Relaxed structures from a DFT study of ZnO (P63mc) with La on 2.78% of the Zn sites (1.2×10²¹ cm⁻³); periodic array of neutral dopants, at the undoped r2SCAN lattice

They can include metastable forms, forms that only their symmetry keeps from distorting, and reference structures, such as a clean host or a free molecule. Many lattices were held, and may come from another functional.

A doped cell (1 La, 36 O and 35 Zn atoms), relaxed in r2SCAN on the undoped crystal's lattice:
72
Lattice="9.7064 0 0 4.8532 8.406 0 0 0 10.4233" pbc="T T T"
Zn 6.432 1.938 0.014
Zn 9.745 1.941 0.014
Zn 4.898 4.597 0.013
Zn 11.281 4.599 0.012
Zn 6.557 7.469 0.011
Zn 9.627 7.469 0.014
O 3.234 1.868 1.952
O 6.488 1.853 1.981
O 9.687 1.853 1.981
O 4.849 4.693 1.98
O 8.088 4.671 1.955
O 11.328 4.693 1.98
O 6.447 7.465 1.979
O 9.729 7.465 1.982
O 12.942 7.471 2.258
Zn 1.624 0.938 2.593
Zn 4.844 0.938 2.594
Zn 3.235 3.727 2.593
Zn 6.476 3.739 2.592
Zn 9.7 3.74 2.592
Zn 8.089 6.533 2.592
Zn 8.088 0.987 2.746
Zn 4.901 6.51 2.746
Zn 11.278 6.511 2.745
O 1.629 0.94 4.56
O 4.843 0.94 4.561
O 3.236 3.723 4.561
O 6.477 3.738 4.558
O 9.702 3.739 4.557
O 8.089 6.532 4.557
O 8.089 0.939 4.697
O 4.859 6.535 4.697
O 11.321 6.535 4.697
Zn 3.236 1.868 5.218
Zn 6.435 1.886 5.202
Zn 9.744 1.886 5.201
Zn 4.852 4.627 5.201
Zn 11.327 4.628 5.202
Zn 8.089 4.67 5.194
Zn 6.507 7.495 5.202
Zn 9.673 7.494 5.201
Zn 12.943 7.472 5.298
O 3.236 1.867 7.195
O 6.435 1.881 7.168
O 9.743 1.882 7.167
O 4.849 4.629 7.166
O 11.331 4.63 7.168
O 8.089 4.67 7.167
O 6.504 7.497 7.167
O 9.677 7.496 7.167
O 12.944 7.471 7.343
Zn 8.089 1.022 7.703
Zn 4.932 6.492 7.701
Zn 11.248 6.493 7.702
Zn 1.624 0.938 7.821
Zn 4.846 0.937 7.821
Zn 3.236 3.727 7.82
Zn 6.479 3.739 7.799
Zn 9.7 3.739 7.798
Zn 8.09 6.529 7.798
O 8.089 1.19 9.689
O 5.084 6.404 9.686
O 11.103 6.409 9.688
O 1.601 0.924 9.807
O 4.868 0.924 9.807
O 6.49 3.743 9.767
O 9.69 3.746 9.766
O 3.236 3.754 9.807
O 8.092 6.518 9.766
Zn 3.234 1.868 10.406
Zn 8.089 4.67 10.407
La 12.949 7.468 10.394
